Crystal record: Ni2RhAl3 (P3m1)

Ni2RhAl3 was derived from Ni2AgAl3 (P3m1; itself made from Al by substitution) by replacing Ag by Rh.

Method
We optimised the atoms and lattice with plane-wave r2SCAN in our DFT code, keeping the symmetry. For comparison we relaxed it with the hybrid HSE06 (our DFT code), PBEsol (our DFT code) and the machine-learned potential MACE-MPA-0.

Computing times, on virtual CPUs of a shared AMD EPYC server
Method | k-points | One run
r2SCAN (our DFT code) | 16×16×3 | 55 s on 1 CPU
r2SCAN (VASP) | 16×16×3 | not given
PBEsol (our DFT code) | 16×16×3 | 36 s on 1 CPU
r2SCAN+rVV10 (our DFT code) | 16×16×3 | 36 s on 1 CPU
mBEEF (VASP) | 16×16×3 | not given
HSE06 (our DFT code) | 13×13×3 | 68 s on 4 CPUs
HSE03 (our DFT code) | 13×13×3 | 64 s on 4 CPUs
RPA@PBEsol (VASP) | n/a | not given
MACE-MPA-0 | n/a | under 1 s on 1 CPU
One run is the wall time to compute the 6-atom cell from scratch, at fixed geometry with those k-points, plus any analysis of its bands, orbitals and charges, which differs between methods. The RPA's time for a cell covers about twenty starts of its program, on the primitive cell and several k-meshes, which count as one run.

The properties listed below are for a state with no moment on Ni. HSE06 tends to make a metal's bands too wide and its moments too large, so a GGA is often nearer to measurement. The density of states is a broadened average over interpolated bands, and can be 20% or more from the value at the Fermi level itself.

Structure
Trigonal, P3m1 (No. 156), with a = 2.740 Å, c = 12.062 Å
Al 1a (0, 0, 0.9963), 1a (0, 0, 0.4871), 1b (1/3, 2/3, 0.6825)
Ni 1c (2/3, 1/3, 0.3358), 1c (2/3, 1/3, 0.8380)
Rh 1b (1/3, 2/3, 0.1603)

Stability
At 0 K, PBEsol finds no imaginary vibration at the zone centre. The RPA's numerical error is about 5 meV per atom in a crystal with a clear gap and 15 in one without (40 in a magnetic metal), or at times three times that, so it doesn't resolve smaller differences. Its formation energies count from magnetic elements whose own energies can be 0.1 to 0.2 eV per atom off. In RPA@PBEsol (VASP), at the r2SCAN geometry and so with some strain energy, this crystal's formation energy from the elements is −0.297 eV/atom.

Properties
Property | r2SCAN | HSE06 | PBEsol | MACE-MPA-0
Formation energy (eV/atom) | −0.326 | −0.374 | −0.321 | −0.320
Volume per atom (Å³) | 13.07 | 13.11 | 13.03 | 13.43
Bulk modulus (GPa) | 158 | n/a | 155 | 137
Density of states at E_F (states/eV per atom) | 0.53 | 0.34 | 0.57 | n/a
Shear modulus (GPa) | 73 | n/a | 70 | 55
Debye temperature from elasticity (K) | 478 | n/a | 469 | 417
Highest phonon at Γ (cm⁻¹) | n/a | n/a | 376 | 347

It has no band gap in r2SCAN, and the states at the Fermi level are mainly Ni d and Rh d. It has none in HSE06 or HSE03 either.